Relaxed structures: AlB5N6

In AlB5N6, every N atom was replaced by P, As or Sb. Each began in the structure of AlB5N6, and the atoms and the lattice relaxed within its symmetry.

AlB5N6 (Pm), unstable to distortion according to a learned potential, relaxed in rev-vdW-DF2 (VASP):
{"group": "Pm", "cell": {"a": 6.391, "b": 2.587, "c": 6.911, "beta": 104.62}, "sites": [["Al", "1b", 0.7953, 0.5, 0.6735], ["B", "1a", 0.0179, 0, 0.0314], ["B", "1a", 0.3464, 0, 0.6607], ["B", "1a", 0.6389, 0, 0.3003], ["B", "1b", 0.1694, 0.5, 0.3502], ["B", "1b", 0.5086, 0.5, 0.9801], ["N", "1a", 0.2216, 0, 0.4568], ["N", "1a", 0.55, 0, 0.0832], ["N", "1a", 0.9193, 0, 0.8237], ["N", "1b", 0.0705, 0.5, 0.1399], ["N", "1b", 0.4208, 0.5, 0.7613], ["N", "1b", 0.6818, 0.5, 0.4039]]}
